Computed properties of SrPb3Ti2O8 (Amm2)

SrPb3Ti2O8 was modelled from Sr2VO4 (I4/mmm) by replacing 75% of the Sr by Ba in an ordered pattern, then replacing Ba by Pb, then replacing V by Ti.

The geometry is from r2SCAN (VASP, 520 eV cutoff) under symmetry constraints. Single-point runs followed with the hybrid HSE06 (VASP). Values from PBEsol (Quantum ESPRESSO) follow a separate relaxation.

Computing times, on virtual CPUs of a shared Intel Xeon server
Method | k-points | One run
r2SCAN (VASP) | 6×6×6 | not given
r2SCAN (GPAW) | 6×6×6 | 13 min on 8 CPUs
PBEsol (Quantum ESPRESSO) | 6×6×6 | not given
r2SCAN-L (VASP) | 6×6×6 | not given
HSE06 (VASP) | 4×3×4 | not given
One run is the wall time to compute the 14-atom cell from scratch, at fixed geometry with those k-points, plus any analysis of its bands, orbitals and charges, which differs between methods.

A machine-learned potential finds that this structure, once disturbed, distorts and gains at least 12 meV per atom. Spin-orbit coupling is left out of the properties listed below, though the crystal holds Pb.

The crystal is orthorhombic (Amm2). Its primitive cell in POSCAR format:
SrPb3Ti2O8
1.0
3.9024 3.9024 0
3.9027 -3.9027 0
-1.9512 -1.9512 -6.4135
O Ti Pb Sr
8 2 3 1
Direct
0.7466 0.2487 0.9947
0.2481 0.7513 0.9947
0.7466 0.7513 0.9947
0.2481 0.2487 0.9947
0.8433 0 0.6865
0.3426 0.5 0.6852
0.653 0.5 0.3061
0.1567 0 0.3133
0.0012 0 0.0024
0.5001 0.5 0.0001
0.6527 0 0.3054
0.1518 0.5 0.3036
0.8538 0.5 0.7076
0.3554 0 0.7108

At 0 K, the machine-learned potential PET-OMat-S finds it unstable, with imaginary vibration at the zone centre (down to 118i cm⁻¹).

Property | r2SCAN | HSE06 | PBEsol
Band gap (eV) | 1.62 | 2.38 | 1.22
Formation energy (eV/atom) | −2.445 | n/a | −2.280
Volume per atom (Å³) | 13.95 | n/a | 13.70
Harmonic-mean hole mass (m_e) | 0.45 | n/a | 0.42

In r2SCAN the gap is indirect; the valence edge is mainly O p and Pb s; the conduction edge is mainly Ti d.